Computed properties of Sr2CN2Cl2 (P-3m1)

This crystal was derived from Sr2CN2F2 (P-3m1; itself a constructed crystal) by replacing F by Cl.

How was it computed?
The geometry is from HSE06 (VASP, 520 eV cutoff) under symmetry constraints. Values from r2SCAN (VASP) and the machine-learned potential PET-MAD-S 1.6 follow a separate relaxation.

Computing times, on virtual CPUs of a shared Intel Xeon server
Method | k-points | One run
HSE06 (VASP) | 5×5×2 | not given
r2SCAN (VASP) | 6×6×3 | not given
mTASK (VASP) | 6×6×3 | not given
rSCAN (GPAW) | 6×6×3 | 5.7 min on 2 CPUs
HSE06+BSE (VASP) | 7×7×3 | not given
PET-MAD-S 1.6 | n/a | under 1 s on 1 CPU
One run is the wall time to compute the 7-atom cell from scratch, at fixed geometry with those k-points, plus any analysis of its bands, orbitals and charges, which differs between methods. Semilocal runs correct the energies, forces and stresses of HSE06 (VASP) for a coarse k-mesh, and a single run's time leaves them out. The time of a method with +BSE in its name includes its semilocal bands and screening, but not the run whose gap it borrows.

An atom moved by 0.9 Å as the cell relaxed, so its bonds may not be those that it was built with. The cell's proportions changed by 29% as it relaxed. The formation energy's elemental references include diamond-cubic C.

Where are the atoms?
data_Sr2CN2Cl2
_symmetry_space_group_name_H-M 'P-3m1'
_symmetry_Int_Tables_number 164
_cell_length_a 4.186
_cell_length_b 4.186
_cell_length_c 11.321
_cell_angle_alpha 90
_cell_angle_beta 90
_cell_angle_gamma 120
loop_
_atom_site_label
_atom_site_fract_x
_atom_site_fract_y
_atom_site_fract_z
C1 0 0 0
N1 0 0 0.1087
Cl1 0.6667 0.3333 0.3505
Sr1 0.3333 0.6667 0.2154

What is known of its stability?
At 0 K, PBEsol in the program VASP finds no imaginary vibration at the zone centre.

What does the calculation predict?
Band gap (eV): HSE06 gives 4.75, r2SCAN gives 3.91
Formation energy (eV/atom): HSE06 gives −1.606, r2SCAN gives −1.750, PET-MAD-S 1.6 gives −1.767
Volume per atom (Å³): HSE06 gives 24.54, r2SCAN gives 23.64, PET-MAD-S 1.6 gives 23.44
Bulk modulus (GPa): PET-MAD-S 1.6 gives 22

In HSE06 the gap is nearly direct; the valence edge is mainly N p. mTASK in the program VASP disagrees on the band gap, giving 7.16 eV. Excitons were added by the Bethe-Salpeter equation (HSE06+BSE, in VASP), on PBEsol bands moved rigidly to the gap of HSE06. In tests, such excitons' binding energies lay up to 35% above those of published calculations. The ions are held still. In a polar crystal their screening weakens the real binding, at times severalfold if it is well under 1 eV. The equation's k-mesh and limited bands can put its refractive index 5% off, or 10% near the absorption edge. HSE06's gap is often 1 to 3 eV too narrow in a wide-gap crystal, and about 1 eV in a thin film, which puts the excitons too low by as much, and an index up to 15% too high. In HSE06+BSE, the lowest direct exciton's binding energy is 1.41 eV and the mean refractive index at 589 nm is 1.79. The binding energy counts from the smallest direct gap, and that exciton is dark or weak.

What has been measured?
A sample of this composition has been made, with a cell that fits C2/m (Liao et al., 2005).